Computed properties of Hg4MnSe2Te3 (Imm2)

This crystal was derived from Cd4ZnSe2Te3 (Imm2; itself made from CdTe by substitution) by replacing Zn by Mn, then replacing Cd by Hg.

The geometry is from r2SCAN (500 eV cutoff) under symmetry constraints. Values from PBEsol and the machine-learned potential PET-OMat-S follow a separate relaxation.

Computing times, on virtual CPUs of a shared AMD EPYC server
Method | k-points | One run
r2SCAN | 7×7×7 | 5.7 min on 4 CPUs
PBEsol | 7×7×7 | 3.6 min on 2 CPUs
r2SCAN+rVV10 | 7×7×7 | 2.7 min on 8 CPUs
HSE06 | 7×7×7 | 4.2 min on 16 CPUs
HISS | 7×7×7 | 3.8 min on 16 CPUs
PET-OMat-S | n/a | under 1 s on 1 CPU
PBEsol+DMFT (w2dynamics) | 8×8×8 | not given
One run is the wall time to compute the 10-atom cell from scratch, at fixed geometry with those k-points, plus any analysis of its bands, orbitals and charges, which differs between methods. DMFT's k-points and times are for primitive cells, which can have fewer atoms, and one run covers its bands and all the iterations of its loop.

The formation energy's elemental references include antiferromagnetic fcc Mn. The density of states is a broadened average over interpolated bands, and can be 20% or more from the value at the Fermi level itself. Bulk Hg4MnSe2Te3 was computed with parallel spins. At its relaxed geometry under PBEsol, the lower of two antiparallel starts ends about 95 meV per magnetic atom lower, so the moment, gap and stability given are not the ground state's.

The crystal is orthorhombic (Imm2). Its primitive cell in POSCAR format:
Hg4MnSe2Te3
1.0
0 -4.523 0
-4.5239 0 0
2.262 -2.2615 -15.781
Mn Se Hg Te
1 2 4 3
Direct
0.197 0.803 0.606
0.0474 0.4526 0.9051
0.4545 0.0455 0.091
0.001 0.999 0.9981
0.4075 0.5925 0.185
0.8003 0.1997 0.3994
0.5942 0.4058 0.8115
0.8539 0.6461 0.2922
0.2457 0.2543 0.5086
0.6485 0.8515 0.703

At 0 K, r2SCAN finds no imaginary vibration at the zone centre.

Property | r2SCAN | PBEsol | PET-OMat-S
Formation energy (eV/atom) | −0.289 | −0.116 | −0.162
Spin moment per atom (μB) | 0.50 | 0.49 | n/a
Volume per atom (Å³) | 32.29 | 31.20 | 33.29
Bulk modulus (GPa) | n/a | 46 | 37
Density of states at E_F (states/eV per atom) | 0.04 | 0.07 | n/a
Shear modulus (GPa) | n/a | 13 | 13

It has no band gap in r2SCAN, and the states at the Fermi level are mainly Te p. Dynamical mean-field theory (PBEsol+DMFT in w2dynamics; U = 6 eV and J = 0.76 eV on Mn d; a static U of 3 eV on Se p and 2 eV on Te p) describes the paramagnet at 600 K. Such results depend on U and J, and some true Mott insulators stay metals. The paramagnet is a semimetal, or has a gap too narrow to survive at this temperature. It has unscreened d moments of up to 4.8 μB.